Relaxed structures: TiRh2CuAl8

In TiRh2CuAl8, every Ti atom was replaced by Co, Nb or Ta. Each began in the structure of TiRh2CuAl8, and the atoms and the lattice relaxed within its symmetry.

CoRh2CuAl8 (Cmmm), held on the lattice of TiRh2CuAl8, relaxed in PBE (VASP):
{"group": "Cmmm", "cell": {"a": 5.452, "b": 8.861, "c": 8.803}, "sites": [["Al", "4e", 0.25, 0.25, 0], ["Al", "4f", 0.25, 0.25, 0.5], ["Al", "8o", 0.2463, 0, 0.2563], ["Co", "2d", 0, 0, 0.5], ["Cu", "2a", 0, 0, 0], ["Rh", "2b", 0, 0.5, 0], ["Rh", "2c", 0, 0.5, 0.5]]}
